Crystal record: Nb3VNi4 (I4mm)

This crystal was derived from TaNi (P4/nmm) by replacing Ta by Nb, then replacing 25% of the Nb by V in an ordered pattern.

r2SCAN: meta-GGA DFT, gave the structure
HSE06: hybrid DFT, relaxed for itself
PBEsol: plane-wave DFT, relaxed for itself

Computing times, on virtual CPUs of a shared AMD EPYC server
Method | k-points | One run
r2SCAN | 8×8×8 | 77 s on 1 CPU
PBEsol | 8×8×8 | 48 s on 1 CPU
HSE06 | 7×7×7 | 82 s on 6 CPUs
One run is the wall time to compute the 8-atom cell from scratch, at fixed geometry with those k-points, plus any analysis of its bands, orbitals and charges, which differs between methods.

The properties listed below are for a state with no moment on Ni. HSE06 tends to make a metal's bands too wide and its moments too large, so a GGA is often nearer to measurement. The density of states is a broadened average over interpolated bands, and can be 20% or more from the value at the Fermi level itself.

data_Nb3VNi4
_symmetry_space_group_name_H-M 'I4mm'
_symmetry_Int_Tables_number 107
_cell_length_a 4.397
_cell_length_b 4.397
_cell_length_c 11.388
_cell_angle_alpha 90
_cell_angle_beta 90
_cell_angle_gamma 90
loop_
_atom_site_label
_atom_site_fract_x
_atom_site_fract_y
_atom_site_fract_z
Ni1 0 0 0.0529
Ni2 0 0 0.5595
Ni3 0 0.5 0.4391
V1 0 0 0.8296
Nb1 0 0 0.3324
Nb2 0 0.5 0.1736

At 0 K, r2SCAN finds no imaginary vibration at the zone centre. Its r2SCAN energy of mixing from NbNi and VNi in the P4/nmm structure is +24 meV/atom.

Property | Method and value
Formation energy (eV/atom) | r2SCAN gives −0.119, HSE06 gives −0.104, PBEsol gives −0.139
Volume per atom (Å³) | r2SCAN gives 13.76, HSE06 gives 13.64, PBEsol gives 13.53
Bulk modulus (GPa) | PBEsol gives 211
Density of states within 0.4 eV of E_F (states/eV per atom) | r2SCAN gives 0.74, HSE06 gives 0.53, PBEsol gives 0.80
Shear modulus (GPa) | PBEsol gives 52
Debye temperature from elasticity (K) | PBEsol gives 347

It has no band gap in r2SCAN, and the states at the Fermi level are mainly Nb d, Ni d and V d. It has none in HSE06 either.